Relaxed structures: AgGe2Te3

Biaxial strain was applied to AgGe2Te3 in the (010) plane. Positive strain is tensile. Indices refer to the conventional cell of the ordered crystal (C2/c). The atoms and the rest of the lattice relaxed, so that the only stress is the imposed one.

AgGe2Te3 (C2/c), -2% biaxial strain in the (010) plane, relaxed in r2SCAN (VASP):
{"group": "C2/c", "cell": {"a": 7.09, "b": 12.746, "c": 7.076, "beta": 109.67}, "sites": [["Ag", "4e", 0, 0.4129, 0.75], ["Ge", "4e", 0, 0.0819, 0.75], ["Ge", "4e", 0, 0.2409, 0.25], ["Te", "4c", 0.25, 0.25, 0], ["Te", "8f", 0.2493, 0.0832, 0.4995]]}

AgGe2Te3 (C2/c), -2% biaxial strain in the (010) plane, relaxed in PBEsol (VASP):
{"group": "C2/c", "cell": {"a": 6.982, "b": 12.602, "c": 6.998, "beta": 109.7}, "sites": [["Ag", "4e", 0, 0.4126, 0.75], ["Ge", "4e", 0, 0.0823, 0.75], ["Ge", "4e", 0, 0.2426, 0.25], ["Te", "4c", 0.25, 0.25, 0], ["Te", "8f", 0.2464, 0.4175, 0.4988]]}

AgGe2Te3 (C2/c), -1% biaxial strain in the (010) plane, relaxed in r2SCAN (VASP):
{"group": "C2/c", "cell": {"a": 7.162, "b": 12.611, "c": 7.148, "beta": 109.67}, "sites": [["Ag", "4e", 0, 0.4132, 0.75], ["Ge", "4e", 0, 0.0821, 0.75], ["Ge", "4e", 0, 0.2417, 0.25], ["Te", "4c", 0.25, 0.25, 0], ["Te", "8f", 0.2488, 0.0831, 0.5007]]}

AgGe2Te3 (C2/c), -1% biaxial strain in the (010) plane, relaxed in PBEsol (VASP):
{"group": "C2/c", "cell": {"a": 7.053, "b": 12.471, "c": 7.07, "beta": 109.7}, "sites": [["Ag", "4e", 0, 0.4129, 0.75], ["Ge", "4e", 0, 0.0824, 0.75], ["Ge", "4e", 0, 0.2432, 0.25], ["Te", "4c", 0.25, 0.25, 0], ["Te", "8f", 0.2469, 0.4176, 0.498]]}

AgGe2Te3 (C2/c), +1% biaxial strain in the (010) plane, relaxed in r2SCAN (VASP):
{"group": "C2/c", "cell": {"a": 7.307, "b": 12.387, "c": 7.293, "beta": 109.67}, "sites": [["Ag", "4e", 0, 0.4134, 0.75], ["Ge", "4e", 0, 0.0821, 0.75], ["Ge", "4e", 0, 0.2429, 0.25], ["Te", "4c", 0.25, 0.25, 0], ["Te", "8f", 0.2471, 0.0827, 0.5022]]}

AgGe2Te3 (C2/c), +1% biaxial strain in the (010) plane, relaxed in PBEsol (VASP):
{"group": "C2/c", "cell": {"a": 7.195, "b": 12.235, "c": 7.213, "beta": 109.7}, "sites": [["Ag", "4e", 0, 0.413, 0.75], ["Ge", "4e", 0, 0.0821, 0.75], ["Ge", "4e", 0, 0.2437, 0.25], ["Te", "4c", 0.25, 0.25, 0], ["Te", "8f", 0.2477, 0.4181, 0.496]]}

AgGe2Te3 (C2/c), +2% biaxial strain in the (010) plane, relaxed in r2SCAN (VASP):
{"group": "C2/c", "cell": {"a": 7.38, "b": 12.289, "c": 7.365, "beta": 109.67}, "sites": [["Ag", "4e", 0, 0.4134, 0.75], ["Ge", "4e", 0, 0.0821, 0.75], ["Ge", "4e", 0, 0.2431, 0.25], ["Te", "4c", 0.25, 0.25, 0], ["Te", "8f", 0.2461, 0.0824, 0.5027]]}

AgGe2Te3 (C2/c), +2% biaxial strain in the (010) plane, relaxed in PBEsol (VASP):
{"group": "C2/c", "cell": {"a": 7.267, "b": 12.13, "c": 7.284, "beta": 109.7}, "sites": [["Ag", "4e", 0, 0.413, 0.75], ["Ge", "4e", 0, 0.082, 0.75], ["Ge", "4e", 0, 0.244, 0.25], ["Te", "4c", 0.25, 0.25, 0], ["Te", "8f", 0.2484, 0.4183, 0.4953]]}

AgGe2Te3 (C2/c), +2% biaxial strain in the (010) plane, other dimensions held, relaxed in r2SCAN (VASP):
{"group": "C2/c", "cell": {"a": 7.38, "b": 12.495, "c": 7.365, "beta": 109.67}, "sites": [["Ag", "4e", 0, 0.4128, 0.75], ["Ge", "4e", 0, 0.0816, 0.75], ["Ge", "4e", 0, 0.2413, 0.25], ["Te", "4c", 0.25, 0.25, 0], ["Te", "8f", 0.246, 0.0823, 0.5013]]}

AgGe2Te3 (C2/c), +2% biaxial strain in the (010) plane, other dimensions held, relaxed in PBEsol (VASP):
{"group": "C2/c", "cell": {"a": 7.267, "b": 12.348, "c": 7.284, "beta": 109.7}, "sites": [["Ag", "4e", 0, 0.4127, 0.75], ["Ge", "4e", 0, 0.082, 0.75], ["Ge", "4e", 0, 0.2432, 0.25], ["Te", "4c", 0.25, 0.25, 0], ["Te", "8f", 0.2481, 0.4182, 0.4964]]}
